Mg2ScAl (P4/mmm)

This crystal was derived from Mg2ScSn (P4/mmm) by replacing Sn by Al.

r2SCAN: meta-GGA DFT (our DFT code), gave the structure
HSE06: hybrid DFT (our DFT code), relaxed for itself
PBEsol: plane-wave DFT (our DFT code), relaxed for itself
RPA@r2SCAN: random-phase approximation (VASP), at the r2SCAN geometry

Computing times, on virtual CPUs of a shared AMD EPYC server
Method | k-points | One run
r2SCAN (our DFT code) | 8×8×8 | 23 s on 1 CPU
r2SCAN (VASP) | 8×8×8 | not given
PBEsol (our DFT code) | 8×8×8 | 17 s on 1 CPU
MVS (VASP) | 8×8×8 | not given
r2SCAN+SOC (our DFT code) | 8×8×8 | 34 s on 1 CPU
HSE06 (our DFT code) | 7×7×7 | 37 s on 2 CPUs
RPA@r2SCAN (VASP) | n/a | not given
One run is the wall time to compute the 4-atom cell from scratch, at fixed geometry with those k-points, plus any analysis of its bands, orbitals and charges, which differs between methods. The RPA's time for a cell covers about twenty starts of its program, on the primitive cell and several k-meshes, which count as one run.

The RPA's numerical error is about 5 meV per atom in a crystal with a clear gap and 15 in one without, or at times three times that, so it doesn't resolve smaller differences. The Fermi velocity is from interpolated bands, which at times puts it 10 to 20% too low. HSE06 tends to make a metal's bands too wide and its moments too large, so a GGA is often nearer to measurement. The density of states is a broadened average over interpolated bands, and can be 20% or more from the value at the Fermi level itself.

The crystal is tetragonal (P4/mmm). Its primitive cell in fractional coordinates:
a, b, c = 4.241, 4.241, 4.565 Å; α, β, γ = 90°, 90°, 90°
Mg 0 0.5 0.5
Mg 0.5 0 0.5
Sc 0 0 0
Al 0.5 0.5 0

At 0 K, r2SCAN finds no imaginary vibration at the zone centre, though HSE06 finds almost no stiffness against one strain.

Property | Method and value
Formation energy (eV/atom) | r2SCAN gives −0.209, HSE06 gives −0.216, PBEsol gives −0.195, RPA@r2SCAN gives −0.200
Volume per atom (Å³) | r2SCAN gives 20.53, HSE06 gives 20.61, PBEsol gives 20.20
Bulk modulus (GPa) | PBEsol gives 58
Density of states at E_F (states/eV per atom) | r2SCAN gives 0.52, HSE06 gives 0.42, PBEsol gives 0.56
Highest phonon at Γ (cm⁻¹) | r2SCAN gives 295, HSE06 gives 290, PBEsol gives 290
Mean Fermi velocity (10⁵ m/s) | r2SCAN gives 5.7, HSE06 gives 6.6, PBEsol gives 5.3

It has no band gap in r2SCAN. It has none in HSE06 either.